RbHg2GaTe4 (I222)

This crystal was modelled from RbHg2InTe4 (I222) by replacing In by Ga.

The geometry is from r2SCAN (VASP, 450 eV cutoff) under symmetry constraints. Single-point runs followed with G0W0@PBEsol (VASP). Values from PBEsol (GPAW) follow a separate relaxation.

Computing times, on virtual CPUs of a shared Intel Xeon server
Method | k-points | One run
r2SCAN (VASP) | 4×4×4 | not given
r2SCAN (GPAW) | 4×4×4 | 2.4 min on 6 CPUs
PBEsol (GPAW) | 4×4×4 | 1.9 min on 2 CPUs
MGGAC (VASP) | 4×4×4 | not given
rSCAN (GPAW) | 4×4×4 | 4.3 min on 2 CPUs
DSH (VASP) | 3×3×3 | not given
HSE06 (VASP) | 2×2×2 | not given
G0W0@PBEsol (VASP) | 2×2×2 | not given
evGW@r2SCAN (VASP) | 2×2×2 | not given
One run is the wall time to compute the 8-atom cell from scratch, at fixed geometry with those k-points, plus any analysis of its bands, orbitals and charges, which differs between methods. One run of DSH (VASP) leaves out the run for its permittivity. Semilocal runs correct the energies, forces and stresses of HSE06 (VASP) for a coarse k-mesh, and a single run's time leaves them out.

The G0W0@PBEsol gap is rough, as its basis and k-mesh aren't fully converged. Spin-orbit coupling is left out of the properties listed below, though the crystal holds Hg and Te.

The crystal is orthorhombic (I222). Its primitive cell in extended XYZ format, in Å:
8
Lattice="-3.626 4.4271 4.7327 3.626 -4.4271 4.7327 3.626 4.4271 -4.7327" pbc="T T T"
Rb 0 0 0
Ga 0 0 4.733
Te 1.486 1.596 3.242
Te 2.14 2.831 -1.49
Te 1.486 -1.596 6.223
Te 2.14 6.023 1.49
Hg 0 4.427 1.619
Hg 3.626 0 3.114

Property | r2SCAN | G0W0@PBEsol | PBEsol
Band gap (eV) | 1.39 | 1.90 | 0.94
Formation energy (eV/atom) | −0.520 | n/a | −0.387
Volume per atom (Å³) | 37.99 | n/a | 35.53
Bulk modulus (GPa) | 15 | n/a | 16
Harmonic-mean electron mass (m_e) | 0.227 | n/a | 0.193
Harmonic-mean hole mass (m_e) | 1.03 | n/a | 0.80

In r2SCAN the gap is indirect; the valence edge is mainly Te p. evGW@r2SCAN tends to overestimate gaps. The self-consistent evGW@r2SCAN in the program VASP gives a band gap of 2.42 eV. The machine-learned potential PET-OMAD-S+D3(BJ) disagrees on the volume per atom, giving 32.25 Å³.

At 0 K, PBEsol finds no imaginary vibration at the zone centre, though the machine-learned potential PET-OMAD-S+D3(BJ) finds it unstable against strain.